Relaxed structures: HfTiIr2Si4

Hydrostatic pressure was applied to HfTiIr2Si4. The atoms and the lattice relaxed at each pressure.

HfTiIr2Si4 (Pm), at 1.5 GPa, relaxed in r2SCAN (our DFT code):
{"group": "Pm", "cell": {"a": 4.675, "b": 3.864, "c": 6.46, "beta": 90.78}, "sites": [["Hf", "1a", 0.8539, 0, 0.8128], ["Ir", "1b", 0.1001, 0.5, 0.1834], ["Ir", "1b", 0.3993, 0.5, 0.6838], ["Si", "1a", 0.1705, 0, 0.4491], ["Si", "1a", 0.3354, 0, 0.9699], ["Si", "1b", 0.6168, 0.5, 0.0491], ["Si", "1b", 0.8785, 0.5, 0.5301], ["Ti", "1a", 0.6455, 0, 0.3218]]}

HfTiIr2Si4 (Pm), at 1.5 GPa, relaxed in PBEsol (VASP):
{"group": "Pm", "cell": {"a": 4.683, "b": 3.85, "c": 6.395, "beta": 90.99}, "sites": [["Hf", "1a", 0.8527, 0, 0.8138], ["Ir", "1b", 0.1053, 0.5, 0.1833], ["Ir", "1b", 0.3949, 0.5, 0.6834], ["Si", "1a", 0.1712, 0, 0.4502], ["Si", "1a", 0.3359, 0, 0.9684], ["Si", "1b", 0.6202, 0.5, 0.0504], ["Si", "1b", 0.8734, 0.5, 0.5299], ["Ti", "1a", 0.6464, 0, 0.3207]]}

HfTiIr2Si4 (Pm), at 3 GPa, relaxed in r2SCAN (our DFT code):
{"group": "Pm", "cell": {"a": 4.67, "b": 3.849, "c": 6.437, "beta": 90.79}, "sites": [["Hf", "1a", 0.8542, 0, 0.8132], ["Ir", "1b", 0.1013, 0.5, 0.1834], ["Ir", "1b", 0.398, 0.5, 0.6835], ["Si", "1a", 0.1703, 0, 0.4492], ["Si", "1a", 0.336, 0, 0.9693], ["Si", "1b", 0.6176, 0.5, 0.0494], ["Si", "1b", 0.8774, 0.5, 0.5301], ["Ti", "1a", 0.6453, 0, 0.3219]]}

HfTiIr2Si4 (Pm), at 3 GPa, relaxed in PBEsol (VASP):
{"group": "Pm", "cell": {"a": 4.678, "b": 3.836, "c": 6.374, "beta": 90.99}, "sites": [["Hf", "1a", 0.853, 0, 0.8141], ["Ir", "1b", 0.1063, 0.5, 0.1832], ["Ir", "1b", 0.3938, 0.5, 0.6832], ["Si", "1a", 0.171, 0, 0.4503], ["Si", "1a", 0.3364, 0, 0.968], ["Si", "1b", 0.6208, 0.5, 0.0507], ["Si", "1b", 0.8725, 0.5, 0.5298], ["Ti", "1a", 0.6462, 0, 0.3208]]}

HfTiIr2Si4 (Pm), at 4.5 GPa, relaxed in r2SCAN (our DFT code):
{"group": "Pm", "cell": {"a": 4.665, "b": 3.836, "c": 6.416, "beta": 90.79}, "sites": [["Hf", "1a", 0.8544, 0, 0.8135], ["Ir", "1b", 0.1024, 0.5, 0.1832], ["Ir", "1b", 0.3968, 0.5, 0.6834], ["Si", "1a", 0.1701, 0, 0.4493], ["Si", "1a", 0.3364, 0, 0.9689], ["Si", "1b", 0.6182, 0.5, 0.0497], ["Si", "1b", 0.8765, 0.5, 0.5301], ["Ti", "1a", 0.6451, 0, 0.3219]]}

HfTiIr2Si4 (Pm), at 4.5 GPa, relaxed in PBEsol (VASP):
{"group": "Pm", "cell": {"a": 4.672, "b": 3.823, "c": 6.355, "beta": 91.0}, "sites": [["Hf", "1a", 0.8534, 0, 0.8143], ["Ir", "1b", 0.1072, 0.5, 0.183], ["Ir", "1b", 0.3928, 0.5, 0.683], ["Si", "1a", 0.1707, 0, 0.4505], ["Si", "1a", 0.3369, 0, 0.9676], ["Si", "1b", 0.6214, 0.5, 0.051], ["Si", "1b", 0.8717, 0.5, 0.5298], ["Ti", "1a", 0.6459, 0, 0.3208]]}

HfTiIr2Si4 (Pm), at 6 GPa, relaxed in r2SCAN (our DFT code):
{"group": "Pm", "cell": {"a": 4.66, "b": 3.823, "c": 6.396, "beta": 90.79}, "sites": [["Hf", "1a", 0.8547, 0, 0.8138], ["Ir", "1b", 0.1034, 0.5, 0.1832], ["Ir", "1b", 0.3956, 0.5, 0.6833], ["Si", "1a", 0.17, 0, 0.4495], ["Si", "1a", 0.3369, 0, 0.9685], ["Si", "1b", 0.6189, 0.5, 0.05], ["Si", "1b", 0.8756, 0.5, 0.53], ["Ti", "1a", 0.645, 0, 0.3219]]}

HfTiIr2Si4 (Pm), at 6 GPa, relaxed in PBEsol (VASP):
{"group": "Pm", "cell": {"a": 4.667, "b": 3.811, "c": 6.336, "beta": 91.0}, "sites": [["Hf", "1a", 0.8536, 0, 0.8146], ["Ir", "1b", 0.1081, 0.5, 0.1829], ["Ir", "1b", 0.3919, 0.5, 0.6828], ["Si", "1a", 0.1705, 0, 0.4506], ["Si", "1a", 0.3373, 0, 0.9674], ["Si", "1b", 0.622, 0.5, 0.0512], ["Si", "1b", 0.8709, 0.5, 0.5297], ["Ti", "1a", 0.6457, 0, 0.3208]]}
